Relaxed structures: Ba2LuWO6

A uniaxial stress strained Ba2LuWO6 along [100]. Positive strain is tensile. Indices refer to the conventional cell of the ordered crystal (P4/mmm). The atoms and the rest of the lattice relaxed, so that the only stress is the imposed one.

Ba2LuWO6 (P4/mmm), relaxed in PBEsol (VASP):
{"group": "P4/mmm", "cell": {"a": 4.166, "c": 8.261}, "sites": [["Ba", "2g", 0, 0, 0.2378], ["Lu", "1c", 0.5, 0.5, 0], ["O", "2e", 0, 0.5, 0.5], ["O", "2f", 0, 0.5, 0], ["O", "2h", 0.5, 0.5, 0.271], ["W", "1d", 0.5, 0.5, 0.5]]}

Ba2LuWO6 (P4/mmm), -2% uniaxial strain along [100], relaxed in r2SCAN (VASP):
{"group": "Pmmm", "cell": {"a": 4.126, "b": 4.23, "c": 8.31}, "sites": [["Ba", "2q", 0, 0, 0.2397], ["Lu", "1f", 0.5, 0.5, 0], ["O", "1b", 0.5, 0, 0], ["O", "1d", 0.5, 0, 0.5], ["O", "1e", 0, 0.5, 0], ["O", "1g", 0, 0.5, 0.5], ["O", "2t", 0.5, 0.5, 0.2733], ["W", "1h", 0.5, 0.5, 0.5]]}

Ba2LuWO6 (P4/mmm), -1% uniaxial strain along [100], relaxed in r2SCAN (VASP):
{"group": "Pmmm", "cell": {"a": 4.168, "b": 4.221, "c": 8.292}, "sites": [["Ba", "2q", 0, 0, 0.24], ["Lu", "1f", 0.5, 0.5, 0], ["O", "1b", 0.5, 0, 0], ["O", "1d", 0.5, 0, 0.5], ["O", "1e", 0, 0.5, 0], ["O", "1g", 0, 0.5, 0.5], ["O", "2t", 0.5, 0.5, 0.2733], ["W", "1h", 0.5, 0.5, 0.5]]}

Ba2LuWO6 (P4/mmm), -1% uniaxial strain along [100], relaxed in PBEsol (VASP):
{"group": "Pmmm", "cell": {"a": 4.124, "b": 4.172, "c": 8.279}, "sites": [["Ba", "2q", 0, 0, 0.2374], ["Lu", "1f", 0.5, 0.5, 0], ["O", "1b", 0.5, 0, 0], ["O", "1d", 0.5, 0, 0.5], ["O", "1e", 0, 0.5, 0], ["O", "1g", 0, 0.5, 0.5], ["O", "2t", 0.5, 0.5, 0.271], ["W", "1h", 0.5, 0.5, 0.5]]}

Ba2LuWO6 (P4/mmm), +1% uniaxial strain along [100], relaxed in r2SCAN (VASP):
{"group": "Pmmm", "cell": {"a": 4.199, "b": 4.252, "c": 8.261}, "sites": [["Ba", "2t", 0.5, 0.5, 0.2592], ["Lu", "1c", 0, 0, 0.5], ["O", "1b", 0.5, 0, 0], ["O", "1d", 0.5, 0, 0.5], ["O", "1e", 0, 0.5, 0], ["O", "1g", 0, 0.5, 0.5], ["O", "2q", 0, 0, 0.2266], ["W", "1a", 0, 0, 0]]}

Ba2LuWO6 (P4/mmm), +1% uniaxial strain along [100], relaxed in PBEsol (VASP):
{"group": "Pmmm", "cell": {"a": 4.159, "b": 4.207, "c": 8.243}, "sites": [["Ba", "2t", 0.5, 0.5, 0.2618], ["Lu", "1c", 0, 0, 0.5], ["O", "1b", 0.5, 0, 0], ["O", "1d", 0.5, 0, 0.5], ["O", "1e", 0, 0.5, 0], ["O", "1g", 0, 0.5, 0.5], ["O", "2q", 0, 0, 0.2289], ["W", "1a", 0, 0, 0]]}

Ba2LuWO6 (P4/mmm), +2% uniaxial strain along [100], relaxed in r2SCAN (VASP):
{"group": "Pmmm", "cell": {"a": 4.188, "b": 4.294, "c": 8.247}, "sites": [["Ba", "2t", 0.5, 0.5, 0.2589], ["Lu", "1c", 0, 0, 0.5], ["O", "1b", 0.5, 0, 0], ["O", "1d", 0.5, 0, 0.5], ["O", "1e", 0, 0.5, 0], ["O", "1g", 0, 0.5, 0.5], ["O", "2q", 0, 0, 0.2265], ["W", "1a", 0, 0, 0]]}

Ba2LuWO6 (P4/mmm), +2% uniaxial strain along [100], other dimensions held, relaxed in r2SCAN (VASP):
{"group": "Pmmm", "cell": {"a": 4.21, "b": 4.294, "c": 8.276}, "sites": [["Ba", "2t", 0.5, 0.5, 0.2587], ["Lu", "1c", 0, 0, 0.5], ["O", "1b", 0.5, 0, 0], ["O", "1d", 0.5, 0, 0.5], ["O", "1e", 0, 0.5, 0], ["O", "1g", 0, 0.5, 0.5], ["O", "2q", 0, 0, 0.226], ["W", "1a", 0, 0, 0]]}

Ba2LuWO6 (P4/mmm), +2% uniaxial strain along [100], other dimensions held, relaxed in PBEsol (VASP):
{"group": "Pmmm", "cell": {"a": 4.166, "b": 4.249, "c": 8.261}, "sites": [["Ba", "2t", 0.5, 0.5, 0.2613], ["Lu", "1c", 0, 0, 0.5], ["O", "1b", 0.5, 0, 0], ["O", "1d", 0.5, 0, 0.5], ["O", "1e", 0, 0.5, 0], ["O", "1g", 0, 0.5, 0.5], ["O", "2q", 0, 0, 0.2283], ["W", "1a", 0, 0, 0]]}
